Computed properties of ZrNb2Ti3Ge2Si (Amm2)

ZrNb2Ti3Ge2Si was derived from Zr3Ti3Ge2Si (P-62m) by replacing 66.7% of the Zr by Nb in an ordered pattern.

Structure relaxed by r2SCAN in the program VASP. Relaxed separately: PBEsol (VASP) and the machine-learned potential PET-MAD-S 1.6.

Computing times, on virtual CPUs of a shared Intel Xeon server
Method | k-points | One run
r2SCAN (VASP) | 6×6×9 | not given
r2SCAN (GPAW) | 6×6×9 | 5.2 min on 8 CPUs
PBEsol (VASP) | 6×6×9 | not given
MS-B86bl (VASP) | 6×6×9 | not given
PET-MAD-S 1.6 | n/a | under 1 s on 1 CPU
One run is the wall time to compute the 9-atom cell from scratch, at fixed geometry with those k-points, plus any analysis of its bands, orbitals and charges, which differs between methods.

The density of states is a broadened average over interpolated bands, and can be 20% or more from the value at the Fermi level itself.

Property | r2SCAN | PBEsol | PET-MAD-S 1.6
Formation energy (eV/atom) | −0.741 | −0.735 | −0.730
Volume per atom (Å³) | 16.75 | 16.36 | 16.79
Bulk modulus (GPa) | n/a | n/a | 141
Density of states within 0.4 eV of E_F (states/eV per atom) | 0.50 | 0.55 | n/a

It has no band gap in r2SCAN, and the states at the Fermi level are mainly Ti d and Nb d.

At 0 K, PET-MAD-S 1.6 finds no imaginary vibration in a supercell of 72 atoms. Its r2SCAN energy of mixing from Zr3Ti3Ge2Si and Nb3Ti3Ge2Si in the P-62m structure is −12 meV/atom.

data_ZrNb2Ti3Ge2Si
_symmetry_space_group_name_H-M 'Amm2'
_symmetry_Int_Tables_number 38
_cell_length_a 3.659
_cell_length_b 11.982
_cell_length_c 6.878
_cell_angle_alpha 90
_cell_angle_beta 90
_cell_angle_gamma 90
loop_
_atom_site_label
_atom_site_fract_x
_atom_site_fract_y
_atom_site_fract_z
Si1 0 0 0.005
Ti1 0.5 0.3763 0.378
Ti2 0.5 0 0.2499
Ge1 0.5 0.1699 0.4982
Nb1 0 0.2027 0.2005
Zr1 0 0 0.5918